Relaxed structures: MoNbSe4

The amount of Cl in MoNbSe4 was varied, by putting it in place of one Se atom (next to 3 Nb) in cells of 24 and 6 atoms. In each cell the atoms and the lattice relaxed.

Cl substituting for Se (next to 3 Nb) in MoNbSe4 (P-6m2), 6.25% Cl, relaxed in rev-vdW-DF2 (VASP):
{"group": "P3m1", "cell": {"a": 6.726, "c": 12.918}, "sites": [["Cl", "1a", 0, 0, 0.1208], ["Mo", "1a", 0, 0, 0.5009], ["Mo", "3d", 0.0001, 0.5001, 0.5008], ["Nb", "1c", "2/3", "1/3", 0.9994], ["Nb", "3d", 0.1744, 0.3487, 0.9994], ["Se", "1a", 0, 0, 0.8728], ["Se", "1c", "2/3", "1/3", 0.3727], ["Se", "1c", "2/3", "1/3", 0.6287], ["Se", "3d", 0.0002, 0.5001, 0.8658], ["Se", "3d", 0.1666, 0.3332, 0.3726], ["Se", "3d", 0.1666, 0.3332, 0.6289], ["Se", "3d", 0.5009, 0.0018, 0.1341]]}

Cl substituting for Se (next to 3 Nb) in MoNbSe4 (P-6m2), 25% Cl, relaxed in rev-vdW-DF2 (VASP):
6
Lattice="3.3145 0 0 -1.6572 2.8704 0 0 0 13.0096" pbc="T T T"
Nb 1.657 0.957 0.028
Cl 0 1.914 1.685
Se 1.657 0.957 4.828
Mo 0 1.914 6.497
Se 1.657 0.957 8.173
Se 0 1.914 11.314
